Relaxed structures: PbSe

In PbSe, a fraction x of the Se atoms was replaced by S. Every composition used one cell of 8 atoms with 4 of these sites, and the atoms and the lattice relaxed.

Pb2SeS (P4/mmm), relaxed in PBE (VASP):
{"group": "P4/mmm", "cell": {"a": 4.328, "c": 6.123}, "sites": [["Pb", "1a", 0, 0, 0], ["Pb", "1d", 0.5, 0.5, 0.5], ["S", "1b", 0, 0, 0.5], ["Se", "1c", 0.5, 0.5, 0]]}

Pb4SeS3 (Pm-3m), relaxed in PBE (VASP):
{"group": "Pm-3m", "cell": {"a": 6.068}, "sites": [["Pb", "1b", 0.5, 0.5, 0.5], ["Pb", "3d", 0, 0, 0.5], ["S", "3c", 0, 0.5, 0.5], ["Se", "1a", 0, 0, 0]]}
